Relaxed structures: Cr5Al

In Cr5Al, every Cr atom was replaced by V, Mn or W. Each began in the structure of Cr5Al, and the atoms and the lattice relaxed within its symmetry.

V5Al (P4/mmm), relaxed in PBEsol:
{"group": "P4/mmm", "cell": {"a": 3.037, "c": 8.666}, "sites": [["Al", "1d", 0.5, 0.5, 0.5], ["V", "1a", 0, 0, 0], ["V", "2g", 0, 0, 0.3177], ["V", "2h", 0.5, 0.5, 0.1699]]}

Mn5Al (P4/mmm), spin-polarized, relaxed in PBEsol:
{"group": "P4/mmm", "cell": {"a": 2.772, "c": 8.548}, "sites": [["Al", "1d", 0.5, 0.5, 0.5], ["Mn", "1a", 0, 0, 0], ["Mn", "2g", 0, 0, 0.3167], ["Mn", "2h", 0.5, 0.5, 0.1671]]}

W5Al (P4/mmm), relaxed in PBEsol:
{"group": "P4/mmm", "cell": {"a": 3.167, "c": 9.274}, "sites": [["Al", "1d", 0.5, 0.5, 0.5], ["W", "1a", 0, 0, 0], ["W", "2g", 0, 0, 0.3309], ["W", "2h", 0.5, 0.5, 0.1702]]}

W5Al (P4/mmm), held on the lattice of Cr5Al, relaxed in r2SCAN:
{"group": "P4/mmm", "cell": {"a": 2.981, "c": 8.916}, "sites": [["Al", "1d", 0.5, 0.5, 0.5], ["W", "1a", 0, 0, 0], ["W", "2g", 0, 0, 0.3376], ["W", "2h", 0.5, 0.5, 0.1713]]}

W5Al (P4/mmm), held on the lattice of Cr5Al, relaxed in PBEsol:
{"group": "P4/mmm", "cell": {"a": 2.871, "c": 8.662}, "sites": [["Al", "1d", 0.5, 0.5, 0.5], ["W", "1a", 0, 0, 0], ["W", "2g", 0, 0, 0.3404], ["W", "2h", 0.5, 0.5, 0.1711]]}
